Tetragonal YCrSi from first principles

This crystal was modelled from LaMnGe (P4/nmm) by replacing Ge by Si, then replacing La by Y, then replacing Mn by Cr.

Structure relaxed by r2SCAN in our DFT code. Relaxed separately: the hybrid HSE06 (our DFT code), PBEsol (our DFT code) and the machine-learned potential SevenNet-l3i5.

Computing times, on virtual CPUs of a shared AMD EPYC server
Method | k-points | One run
r2SCAN (our DFT code) | 10×10×6 | 50 s on 1 CPU
PBEsol (our DFT code) | 10×10×6 | 32 s on 1 CPU
r2SCAN+SOC (VASP) | 10×10×6 | not given
mBEEF (VASP) | 10×10×6 | not given
revTPSS (VASP) | 10×10×6 | not given
HSE06 (our DFT code) | 8×8×5 | 60 s on 4 CPUs
SevenNet-l3i5 | n/a | under 1 s on 1 CPU
PBEsol+DMFT (w2dynamics) | 12×12×6 | not given
One run is the wall time to compute the 6-atom cell from scratch, at fixed geometry with those k-points, plus any analysis of its bands, orbitals and charges, which differs between methods. DMFT's k-points and times are for primitive cells, which can have fewer atoms, and one run covers its bands and all the iterations of its loop.

A machine-learned potential finds that this structure, once disturbed, distorts and gains at least 7 meV per atom. The properties listed below are for a state without spin. A further run found that under PBEsol a magnetic state lies lower, so the missing moment comes from the set-up and isn't that functional's prediction. Bulk YCrSi was computed without spin, since parallel spins gain little or nothing in it. At its relaxed geometry under PBEsol, an antiparallel start keeps its moments and ends about 40 meV per magnetic atom lower, so the moment, gap and stability given are not the ground state's. HSE06 tends to make a metal's bands too wide and its moments too large, so a GGA is often nearer to measurement. The density of states is a broadened average over interpolated bands, and can be 20% or more from the value at the Fermi level itself.

The crystal is tetragonal (P4/nmm). Its primitive cell in POSCAR format:
YCrSi
1.0
3.7897 0 0
0 3.7897 0
0 0 7.5308
Cr Si Y
2 2 2
Direct
0 0 0
0.5 0.5 0
0.5 0 0.7928
0 0.5 0.2072
0.5 0 0.3453
0 0.5 0.6547

At 0 K, r2SCAN finds no imaginary vibration at the zone centre, though PBEsol finds it unstable, with imaginary vibration at the zone centre (down to 71i cm⁻¹).

Property | Method and value
Formation energy (eV/atom) | r2SCAN gives −0.338, HSE06 gives −0.090, PBEsol gives −0.446, SevenNet-l3i5 gives −0.429
Volume per atom (Å³) | r2SCAN gives 18.03, HSE06 gives 17.77, PBEsol gives 17.50, SevenNet-l3i5 gives 19.18
Density of states at E_F (states/eV per atom) | r2SCAN gives 1.10, HSE06 gives 0.81, PBEsol gives 1.18
Highest phonon at Γ (cm⁻¹) | r2SCAN gives 387, HSE06 gives 399, PBEsol gives 384, SevenNet-l3i5 gives 337

It has no band gap in r2SCAN, and the states at the Fermi level are mainly Cr d and Y d. It has none in HSE06 either. Dynamical mean-field theory (PBEsol+DMFT in w2dynamics; U = 4.5 eV and J = 0.7 eV on Cr d) describes the paramagnet at 600 K. Such results depend on U and J. The paramagnet is a metal whose quasiparticles are damped, so its mass enhancement is rough. It has a mass enhancement of 1.7 and unscreened d moments of up to 1.1 μB.